Relaxed structures: In2GaAs2Sb

Films of In2GaAs2Sb were cut with (010) or (100) faces. Each has the bulk's composition, and bare surfaces. Indices refer to the conventional cell of the ordered crystal (Imm2). The in-plane lattice was held at the bulk's, and all atoms relaxed.

The (010) surface of In2GaAs2Sb (Imm2), 12.9 Å film, relaxed in r2SCAN (VASP):
12
Lattice="4.3298 0 0 0 6.1289 0 0 0 23.8673" pbc="T T F"
As 0 0.189 6.387
In 2.165 4.974 6.988
Ga 0 1.27 8.604
Sb 2.165 2.803 8.748
As 0 6.107 10.735
In 2.165 4.577 10.979
In 0 1.513 12.888
As 2.165 3.042 13.132
Sb 0 5.867 15.119
Ga 2.165 4.334 15.263
In 0 1.909 16.879
As 2.165 3.253 17.48

The (010) surface of In2GaAs2Sb (Imm2), 12.9 Å film, relaxed in PBEsol (Quantum ESPRESSO):
12
Lattice="4.3131 0 0 0 6.1039 0 0 0 23.8673" pbc="T T F"
As 0 0.187 6.389
In 2.157 4.957 7.035
Ga 0 1.262 8.604
Sb 2.157 2.788 8.777
As 0 6.082 10.733
In 2.157 4.562 10.991
In 0 1.51 12.876
As 2.157 3.03 13.134
Sb 0 5.84 15.091
Ga 2.157 4.314 15.264
In 0 1.905 16.832
As 2.157 3.239 17.479
